Crystal record: MgOsO3 (R-3)

This crystal was built from MgFeO3 (R-3) by replacing Fe by Os.

Method
VASP relaxed the cell in PBE, with PBE PAW potentials (O, Mg, Os), a 520 eV cutoff, Gaussian smearing of 0.1 eV. A copy was also relaxed with the machine-learned potential SevenNet-l3i5.

Computing times, on virtual CPUs of a shared server
Method | k-points | One run
PBE (VASP) | 8×8×8 | 3.5 min on 4 CPUs
SevenNet-l3i5 | n/a | under 1 s on 1 CPU
One run is the wall time to compute the 10-atom cell from scratch, at fixed geometry with those k-points, plus any analysis of its bands, orbitals and charges, which differs between methods.

The density of states is a broadened average over interpolated bands, and can be 20% or more from the value at the Fermi level itself. PBE often misses the gap of magnetic compounds like this one. Bulk MgOsO3 was computed with parallel spins. At its relaxed geometry under PBE, one antiparallel start ends about 35 meV per magnetic atom higher, and no other order was tried.

Properties
Formation energy (eV/atom): PBE gives −1.510
Spin moment per atom (μB): PBE gives 0.20
Volume per atom (Å³): PBE gives 10.70, SevenNet-l3i5 gives 11.03
Bulk modulus (GPa): SevenNet-l3i5 gives 138
Density of states at E_F (states/eV per atom): PBE gives 0.45

It has no band gap in PBE, and the states at the Fermi level are mainly Os d and O p.

Stability
At 0 K, SevenNet-l3i5 finds no imaginary vibration in a supercell of 80 atoms.

Structure
{"space_group": "R-3 (No. 148, hexagonal axes)", "abc_angstrom": [4.969, 4.969, 15.013], "angles": [90, 90, 120], "sites": [["O", "18f", 0.0025, 0.3158, 0.2508], ["Mg", "6c", 0, 0, 0.1494], ["Os", "6c", 0, 0, 0.3395]]}